Relaxed structures: AgCu5

In AgCu5, a fraction x of the Ag atoms was replaced by Pt. Every composition used one cell of 12 atoms with 2 of these sites, and the atoms and the lattice relaxed.

AgCu5 (P4/mmm), relaxed in r2SCAN (our DFT code):
{"group": "P4/mmm", "cell": {"a": 2.675, "c": 10.455}, "sites": [["Ag", "1d", 0.5, 0.5, 0.5], ["Cu", "1a", 0, 0, 0], ["Cu", "2g", 0, 0, 0.3114], ["Cu", "2h", 0.5, 0.5, 0.1559]]}

AgCu5 (P4/mmm), relaxed in PBEsol (our DFT code):
{"group": "P4/mmm", "cell": {"a": 2.656, "c": 10.431}, "sites": [["Ag", "1d", 0.5, 0.5, 0.5], ["Cu", "1a", 0, 0, 0], ["Cu", "2g", 0, 0, 0.3131], ["Cu", "2h", 0.5, 0.5, 0.1567]]}

AgCu5 (P4/mmm), relaxed in optPBE-vdW (VASP):
{"group": "P4/mmm", "cell": {"a": 2.71, "c": 10.79}, "sites": [["Ag", "1d", 0.5, 0.5, 0.5], ["Cu", "1a", 0, 0, 0], ["Cu", "2g", 0, 0, 0.313], ["Cu", "2h", 0.5, 0.5, 0.1568]]}

AgCu5 (P4/mmm), relaxed in r2SCAN+SOC (our DFT code):
{"group": "P4/mmm", "cell": {"a": 2.675, "c": 10.453}, "sites": [["Ag", "1d", 0.5, 0.5, 0.5], ["Cu", "1a", 0, 0, 0], ["Cu", "2g", 0, 0, 0.3115], ["Cu", "2h", 0.5, 0.5, 0.1559]]}

AgCu5 (P4/mmm), relaxed in HSE06 (our DFT code):
{"group": "P4/mmm", "cell": {"a": 2.701, "c": 10.698}, "sites": [["Ag", "1d", 0.5, 0.5, 0.5], ["Cu", "1a", 0, 0, 0], ["Cu", "2g", 0, 0, 0.3137], ["Cu", "2h", 0.5, 0.5, 0.1569]]}

AgPtCu10 (I4/mmm), relaxed in PBEsol (our DFT code):
{"group": "I4/mmm", "cell": {"a": 3.785, "c": 20.306}, "sites": [["Ag", "2a", 0, 0, 0], ["Cu", "4d", 0, 0.5, 0.25], ["Cu", "4e", 0, 0, 0.1708], ["Cu", "4e", 0, 0, 0.3296], ["Cu", "8g", 0, 0.5, 0.0913], ["Pt", "2b", 0, 0, 0.5]]}

AgPtCu10 (I4/mmm), relaxed in optPBE-vdW (VASP):
{"group": "I4/mmm", "cell": {"a": 3.852, "c": 21.049}, "sites": [["Ag", "2a", 0, 0, 0], ["Cu", "4d", 0, 0.5, 0.25], ["Cu", "4e", 0, 0, 0.1705], ["Cu", "4e", 0, 0, 0.3299], ["Cu", "8g", 0, 0.5, 0.0908], ["Pt", "2b", 0, 0, 0.5]]}

AgPtCu10 (I4/mmm), relaxed in r2SCAN+SOC (our DFT code):
{"group": "I4/mmm", "cell": {"a": 3.82, "c": 20.202}, "sites": [["Ag", "2a", 0, 0, 0], ["Cu", "4d", 0, 0.5, 0.25], ["Cu", "4e", 0, 0, 0.1711], ["Cu", "4e", 0, 0, 0.3293], ["Cu", "8g", 0, 0.5, 0.0918], ["Pt", "2b", 0, 0, 0.5]]}

AgPtCu10 (I4/mmm), relaxed in HSE06 (our DFT code):
{"group": "I4/mmm", "cell": {"a": 3.843, "c": 20.743}, "sites": [["Ag", "2a", 0, 0, 0], ["Cu", "4d", 0, 0.5, 0.25], ["Cu", "4e", 0, 0, 0.1704], ["Cu", "4e", 0, 0, 0.3303], ["Cu", "8g", 0, 0.5, 0.0901], ["Pt", "2b", 0, 0, 0.5]]}

PtCu5 (P4/mmm), relaxed in r2SCAN (our DFT code):
{"group": "P4/mmm", "cell": {"a": 2.744, "c": 9.679}, "sites": [["Cu", "1a", 0, 0, 0], ["Cu", "2g", 0, 0, 0.3181], ["Cu", "2h", 0.5, 0.5, 0.1591], ["Pt", "1d", 0.5, 0.5, 0.5]]}

PtCu5 (P4/mmm), relaxed in PBEsol (our DFT code):
{"group": "P4/mmm", "cell": {"a": 2.715, "c": 9.774}, "sites": [["Cu", "1a", 0, 0, 0], ["Cu", "2g", 0, 0, 0.3191], ["Cu", "2h", 0.5, 0.5, 0.1595], ["Pt", "1d", 0.5, 0.5, 0.5]]}

PtCu5 (P4/mmm), relaxed in optPBE-vdW (VASP):
{"group": "P4/mmm", "cell": {"a": 2.751, "c": 10.2}, "sites": [["Cu", "1a", 0, 0, 0], ["Cu", "2g", 0, 0, 0.3209], ["Cu", "2h", 0.5, 0.5, 0.1604], ["Pt", "1d", 0.5, 0.5, 0.5]]}

PtCu5 (P4/mmm), relaxed in r2SCAN+SOC (our DFT code):
{"group": "P4/mmm", "cell": {"a": 2.729, "c": 9.783}, "sites": [["Cu", "1a", 0, 0, 0], ["Cu", "2g", 0, 0, 0.3187], ["Cu", "2h", 0.5, 0.5, 0.1593], ["Pt", "1d", 0.5, 0.5, 0.5]]}

PtCu5 (P4/mmm), relaxed in HSE06 (our DFT code):
{"group": "P4/mmm", "cell": {"a": 2.752, "c": 9.953}, "sites": [["Cu", "1a", 0, 0, 0], ["Cu", "2g", 0, 0, 0.3227], ["Cu", "2h", 0.5, 0.5, 0.1619], ["Pt", "1d", 0.5, 0.5, 0.5]]}
